Relaxed structures: CdZnS2

Biaxial strain was applied to CdZnS2 in the (110) plane. Positive strain is tensile. Indices refer to the conventional cell of the ordered crystal (P-4m2). The atoms and the rest of the lattice relaxed, so that the only stress is the imposed one.

CdZnS2 (P-4m2), relaxed in vdW-DF-cx (SIESTA):
{"group": "P-4m2", "cell": {"a": 3.946, "c": 11.304}, "sites": [["Cd", "2g", 0, 0.5, 0.6372], ["S", "1a", 0, 0, 0], ["S", "1d", 0, 0, 0.5], ["S", "2f", 0.5, 0.5, 0.2248], ["Zn", "2g", 0, 0.5, 0.1128]]}

CdZnS2 (P-4m2), -1.6% biaxial strain in the (110) plane, relaxed in PBEsol (VASP):
{"group": "C222", "cell": {"a": 5.472, "b": 5.68, "c": 11.141}, "sites": [["Cd", "4k", 0.25, 0.25, 0.3625], ["S", "2a", 0, 0, 0], ["S", "2d", 0, 0, 0.5], ["S", "4j", 0, 0.5, 0.2245], ["Zn", "4k", 0.25, 0.25, 0.8874]]}

CdZnS2 (P-4m2), -1.6% biaxial strain in the (110) plane, relaxed in vdW-DF-cx (SIESTA):
{"group": "C222", "cell": {"a": 5.491, "b": 5.708, "c": 11.123}, "sites": [["Cd", "4k", 0.25, 0.25, 0.3625], ["S", "2a", 0, 0, 0], ["S", "2d", 0, 0, 0.5], ["S", "4j", 0, 0.5, 0.2243], ["Zn", "4k", 0.25, 0.25, 0.8874]]}

CdZnS2 (P-4m2), -0.8% biaxial strain in the (110) plane, relaxed in PBEsol (VASP):
{"group": "C222", "cell": {"a": 5.516, "b": 5.621, "c": 11.232}, "sites": [["Cd", "4k", 0.25, 0.25, 0.3626], ["S", "2a", 0, 0, 0], ["S", "2d", 0, 0, 0.5], ["S", "4j", 0, 0.5, 0.2246], ["Zn", "4k", 0.25, 0.25, 0.8873]]}

CdZnS2 (P-4m2), -0.8% biaxial strain in the (110) plane, relaxed in vdW-DF-cx (SIESTA):
{"group": "C222", "cell": {"a": 5.536, "b": 5.644, "c": 11.213}, "sites": [["Cd", "4k", 0.25, 0.25, 0.3626], ["S", "2a", 0, 0, 0], ["S", "2d", 0, 0, 0.5], ["S", "4j", 0, 0.5, 0.2245], ["Zn", "4k", 0.25, 0.25, 0.8873]]}

CdZnS2 (P-4m2), +0.8% biaxial strain in the (110) plane, relaxed in PBEsol (VASP):
{"group": "C222", "cell": {"a": 5.499, "b": 5.605, "c": 11.413}, "sites": [["Cd", "4k", 0.25, 0.25, 0.6372], ["S", "2a", 0, 0, 0], ["S", "2d", 0, 0, 0.5], ["S", "4j", 0, 0.5, 0.225], ["Zn", "4k", 0.25, 0.25, 0.1129]]}

CdZnS2 (P-4m2), +0.8% biaxial strain in the (110) plane, relaxed in vdW-DF-cx (SIESTA):
{"group": "C222", "cell": {"a": 5.514, "b": 5.625, "c": 11.394}, "sites": [["Cd", "4k", 0.25, 0.25, 0.637], ["S", "2a", 0, 0, 0], ["S", "2d", 0, 0, 0.5], ["S", "4j", 0, 0.5, 0.2251], ["Zn", "4k", 0.25, 0.25, 0.1131]]}

CdZnS2 (P-4m2), +1.6% biaxial strain in the (110) plane, relaxed in PBEsol (VASP):
{"group": "C222", "cell": {"a": 5.436, "b": 5.65, "c": 11.503}, "sites": [["Cd", "4k", 0.25, 0.25, 0.6371], ["S", "2a", 0, 0, 0], ["S", "2d", 0, 0, 0.5], ["S", "4j", 0, 0.5, 0.2252], ["Zn", "4k", 0.25, 0.25, 0.113]]}

CdZnS2 (P-4m2), +1.6% biaxial strain in the (110) plane, relaxed in vdW-DF-cx (SIESTA):
{"group": "C222", "cell": {"a": 5.445, "b": 5.67, "c": 11.484}, "sites": [["Cd", "4k", 0.25, 0.25, 0.6368], ["S", "2a", 0, 0, 0], ["S", "2d", 0, 0, 0.5], ["S", "4j", 0, 0.5, 0.2254], ["Zn", "4k", 0.25, 0.25, 0.1132]]}

CdZnS2 (P-4m2), +1.6% biaxial strain in the (110) plane, other dimensions held, relaxed in PBEsol (VASP):
{"group": "C222", "cell": {"a": 5.561, "b": 5.65, "c": 11.503}, "sites": [["Cd", "4k", 0.25, 0.25, 0.637], ["S", "2a", 0, 0, 0], ["S", "2d", 0, 0, 0.5], ["S", "4j", 0, 0.5, 0.2253], ["Zn", "4k", 0.25, 0.25, 0.113]]}

CdZnS2 (P-4m2), +1.6% biaxial strain in the (110) plane, other dimensions held, relaxed in vdW-DF-cx (SIESTA):
{"group": "C222", "cell": {"a": 5.58, "b": 5.67, "c": 11.484}, "sites": [["Cd", "4k", 0.25, 0.25, 0.6369], ["S", "2a", 0, 0, 0], ["S", "2d", 0, 0, 0.5], ["S", "4j", 0, 0.5, 0.2253], ["Zn", "4k", 0.25, 0.25, 0.1132]]}
